Relaxed structures: Lu2CaS4

In Lu2CaS4, one Ca atom in 4 was replaced by Cu, Zn or In. All runs used one cell of 28 atoms, in which the atoms and the lattice relaxed.

Lu2CaS4 (I41/amd), relaxed in PBE (VASP):
{"group": "I4_1/amd", "origin": 2, "cell": {"a": 8.011, "c": 11.324}, "sites": [["Ca", "4a", 0, 0.25, 0.875], ["Lu", "8d", 0, 0, 0.5], ["S", "16h", 0, 0.0248, 0.2623]]}

Zn substituting for Ca in Lu2CaS4 (I41/amd), 1 in 4, relaxed in PBE (VASP):
{"group": "P-4m2", "cell": {"a": 7.913, "c": 11.246}, "sites": [["Ca", "1c", 0.5, 0.5, 0.5], ["Ca", "2g", 0, 0.5, 0.7524], ["Lu", "4j", 0, 0.2459, 0.3695], ["Lu", "4k", 0.2462, 0.5, 0.1195], ["S", "4j", 0, 0.2296, 0.6093], ["S", "4j", 0, 0.2548, 0.1249], ["S", "4k", 0.2246, 0.5, 0.357], ["S", "4k", 0.2777, 0.5, 0.8852], ["Zn", "1a", 0, 0, 0]]}

In substituting for Ca in Lu2CaS4 (I41/amd), 1 in 4, spin-polarized, relaxed in PBE (VASP):
{"group": "P-4m2", "cell": {"a": 8.019, "c": 11.255}, "sites": [["Ca", "1c", 0.5, 0.5, 0.5], ["Ca", "2g", 0, 0.5, 0.7508], ["In", "1a", 0, 0, 0], ["Lu", "4j", 0, 0.2498, 0.3747], ["Lu", "4k", 0.2511, 0.5, 0.1241], ["S", "4j", 0, 0.2246, 0.6134], ["S", "4j", 0, 0.2755, 0.1338], ["S", "4k", 0.2243, 0.5, 0.3629], ["S", "4k", 0.276, 0.5, 0.886]]}
